Relaxed structures: HfSSe

In HfSSe, one Se atom in 9 was replaced by P, Cl or Br. All runs used one cell of 27 atoms, in which the atoms and the lattice relaxed.

P substituting for Se in HfSSe (P3m1), 1 in 9, spin-polarized, relaxed in r2SCAN+D3(BJ) (VASP):
{"group": "R3m", "cell": {"a": 11.02, "c": 17.926}, "sites": [["Hf", "9b", 0.1081, 0.2163, 0.3354], ["Hf", "9b", 0.1109, 0.5554, 0.6705], ["Hf", "9b", 0.111, 0.2219, 0.6718], ["P", "3a", 0, 0, 0.2535], ["S", "9b", 0.2213, 0.4426, 0.0814], ["S", "9b", 0.2213, 0.1107, 0.0815], ["S", "9b", 0.2216, 0.4432, 0.4142], ["Se", "3a", 0, 0, 0.5817], ["Se", "3a", 0, 0, 0.9142], ["Se", "18c", 0.0008, 0.3336, 0.581]]}

P substituting for Se in HfSSe (P3m1), 1 in 9, spin-polarized, relaxed in PBE+D3(BJ) (GPAW):
{"group": "R3m", "cell": {"a": 10.948, "c": 17.598}, "sites": [["Hf", "9b", 0.1079, 0.2158, 0.3353], ["Hf", "9b", 0.1108, 0.5554, 0.6708], ["Hf", "9b", 0.1111, 0.2221, 0.6721], ["P", "3a", 0, 0, 0.2493], ["S", "9b", 0.2211, 0.1106, 0.085], ["S", "9b", 0.2212, 0.4424, 0.4173], ["S", "9b", 0.2212, 0.4424, 0.0847], ["Se", "3a", 0, 0, 0.5785], ["Se", "3a", 0, 0, 0.9108], ["Se", "18c", 0.0008, 0.3336, 0.5776]]}

Cl substituting for Se in HfSSe (P3m1), 1 in 9, relaxed in r2SCAN+D3(BJ) (VASP):
{"group": "R3m", "cell": {"a": 10.983, "c": 18.158}, "sites": [["Cl", "3a", 0, 0, 0.2567], ["Hf", "9b", 0.102, 0.551, 0.007], ["Hf", "9b", 0.1101, 0.555, 0.3345], ["Hf", "9b", 0.1109, 0.2218, 0.0038], ["S", "9b", 0.2197, 0.1098, 0.7479], ["S", "9b", 0.2202, 0.1101, 0.4134], ["S", "9b", 0.2218, 0.4436, 0.747], ["Se", "3a", 0, 0, 0.5802], ["Se", "3a", 0, 0, 0.9148], ["Se", "18c", 0.0007, 0.3308, 0.2479]]}

Cl substituting for Se in HfSSe (P3m1), 1 in 9, relaxed in PBE+D3(BJ) (GPAW):
{"group": "R3m", "cell": {"a": 10.925, "c": 17.833}, "sites": [["Cl", "3a", 0, 0, 0.2538], ["Hf", "9b", 0.1022, 0.5511, 0.0068], ["Hf", "9b", 0.1103, 0.5551, 0.3348], ["Hf", "9b", 0.1109, 0.2219, 0.0041], ["S", "9b", 0.2195, 0.1098, 0.751], ["S", "9b", 0.22, 0.11, 0.4164], ["S", "9b", 0.2217, 0.4434, 0.7501], ["Se", "3a", 0, 0, 0.577], ["Se", "3a", 0, 0, 0.9117], ["Se", "18c", 0.0005, 0.3309, 0.2446]]}

Br substituting for Se in HfSSe (P3m1), 1 in 9, relaxed in r2SCAN+D3(BJ) (VASP):
{"group": "R3m", "cell": {"a": 11.008, "c": 18.196}, "sites": [["Br", "3a", 0, 0, 0.2471], ["Hf", "9b", 0.1005, 0.5503, 0.0073], ["Hf", "9b", 0.1103, 0.5551, 0.3352], ["Hf", "9b", 0.1109, 0.2218, 0.0041], ["S", "9b", 0.2193, 0.1096, 0.7484], ["S", "9b", 0.2197, 0.1098, 0.4128], ["S", "9b", 0.2219, 0.4437, 0.747], ["Se", "3a", 0, 0, 0.5812], ["Se", "3a", 0, 0, 0.9154], ["Se", "18c", 0.0008, 0.332, 0.2486]]}

Br substituting for Se in HfSSe (P3m1), 1 in 9, relaxed in PBE+D3(BJ) (GPAW):
{"group": "R3m", "cell": {"a": 10.949, "c": 17.875}, "sites": [["Br", "3a", 0, 0, 0.2445], ["Hf", "9b", 0.1009, 0.5504, 0.0073], ["Hf", "9b", 0.1105, 0.5553, 0.3354], ["Hf", "9b", 0.1109, 0.2219, 0.0042], ["S", "9b", 0.2189, 0.1095, 0.7515], ["S", "9b", 0.2197, 0.1098, 0.4159], ["S", "9b", 0.2217, 0.4434, 0.75], ["Se", "3a", 0, 0, 0.5779], ["Se", "3a", 0, 0, 0.9123], ["Se", "18c", 0.0006, 0.332, 0.2454]]}
